Relaxed structures: CoAg

Biaxial strain was applied to CoAg in the (0001) plane. Positive strain is tensile. Indices refer to the conventional cell of the ordered crystal (R-3m). On the cubic axes of the simpler crystal in which Co and Ag aren't told apart, (0001) is of the type {111}. The atoms and the rest of the lattice relaxed, so that the only stress is the imposed one.

CoAg (R-3m), spin-polarized, relaxed in LDA (our DFT code):
{"group": "R-3m", "cell": {"a": 2.642, "c": 13.104}, "sites": [["Ag", "3a", 0, 0, 0], ["Co", "3b", 0, 0, 0.5]]}

CoAg (R-3m), spin-polarized, relaxed in r2SCAN (our DFT code):
{"group": "R-3m", "cell": {"a": 2.687, "c": 13.782}, "sites": [["Ag", "3a", 0, 0, 0], ["Co", "3b", 0, 0, 0.5]]}

CoAg (R-3m), -0.8% biaxial strain in the (0001) plane, spin-polarized, relaxed in PBEsol (VASP):
{"group": "R-3m", "cell": {"a": 2.65, "c": 13.396}, "sites": [["Ag", "3a", 0, 0, 0], ["Co", "3b", 0, 0, 0.5]]}

CoAg (R-3m), -0.8% biaxial strain in the (0001) plane, spin-polarized, relaxed in LDA (our DFT code) (doubtful: differences from other cells or methods may come from unequal k-meshes, smearings or other settings):
{"group": "R-3m", "cell": {"a": 2.621, "c": 13.184}, "sites": [["Ag", "3a", 0, 0, 0], ["Co", "3b", 0, 0, 0.5]]}

CoAg (R-3m), -0.8% biaxial strain in the (0001) plane, spin-polarized, relaxed in r2SCAN (our DFT code):
{"group": "R-3m", "cell": {"a": 2.666, "c": 13.85}, "sites": [["Ag", "3a", 0, 0, 0], ["Co", "3b", 0, 0, 0.5]]}

CoAg (R-3m), +0.8% biaxial strain in the (0001) plane, spin-polarized, relaxed in PBEsol (VASP):
{"group": "R-3m", "cell": {"a": 2.692, "c": 13.237}, "sites": [["Ag", "3a", 0, 0, 0], ["Co", "3b", 0, 0, 0.5]]}

CoAg (R-3m), +0.8% biaxial strain in the (0001) plane, spin-polarized, relaxed in LDA (our DFT code):
{"group": "R-3m", "cell": {"a": 2.663, "c": 13.023}, "sites": [["Ag", "3a", 0, 0, 0], ["Co", "3b", 0, 0, 0.5]]}

CoAg (R-3m), +0.8% biaxial strain in the (0001) plane, spin-polarized, relaxed in r2SCAN (our DFT code):
{"group": "R-3m", "cell": {"a": 2.709, "c": 13.716}, "sites": [["Ag", "3a", 0, 0, 0], ["Co", "3b", 0, 0, 0.5]]}

CoAg (R-3m), +1.6% biaxial strain in the (0001) plane, spin-polarized, relaxed in PBEsol (VASP):
{"group": "R-3m", "cell": {"a": 2.714, "c": 13.158}, "sites": [["Ag", "3a", 0, 0, 0], ["Co", "3b", 0, 0, 0.5]]}

CoAg (R-3m), +1.6% biaxial strain in the (0001) plane, spin-polarized, relaxed in LDA (our DFT code):
{"group": "R-3m", "cell": {"a": 2.684, "c": 12.944}, "sites": [["Ag", "3a", 0, 0, 0], ["Co", "3b", 0, 0, 0.5]]}

CoAg (R-3m), +1.6% biaxial strain in the (0001) plane, spin-polarized, relaxed in r2SCAN (our DFT code):
{"group": "R-3m", "cell": {"a": 2.73, "c": 13.651}, "sites": [["Ag", "3a", 0, 0, 0], ["Co", "3b", 0, 0, 0.5]]}

CoAg (R-3m), +1.6% biaxial strain in the (0001) plane, other dimensions held, spin-polarized, relaxed in PBEsol (VASP):
{"group": "R-3m", "cell": {"a": 2.714, "c": 13.317}, "sites": [["Ag", "3a", 0, 0, 0], ["Co", "3b", 0, 0, 0.5]]}

CoAg (R-3m), +1.6% biaxial strain in the (0001) plane, other dimensions held, spin-polarized, relaxed in LDA (our DFT code):
{"group": "R-3m", "cell": {"a": 2.684, "c": 13.105}, "sites": [["Ag", "3a", 0, 0, 0], ["Co", "3b", 0, 0, 0.5]]}

CoAg (R-3m), +1.6% biaxial strain in the (0001) plane, other dimensions held, spin-polarized, relaxed in r2SCAN (our DFT code):
{"group": "R-3m", "cell": {"a": 2.73, "c": 13.781}, "sites": [["Ag", "3a", 0, 0, 0], ["Co", "3b", 0, 0, 0.5]]}
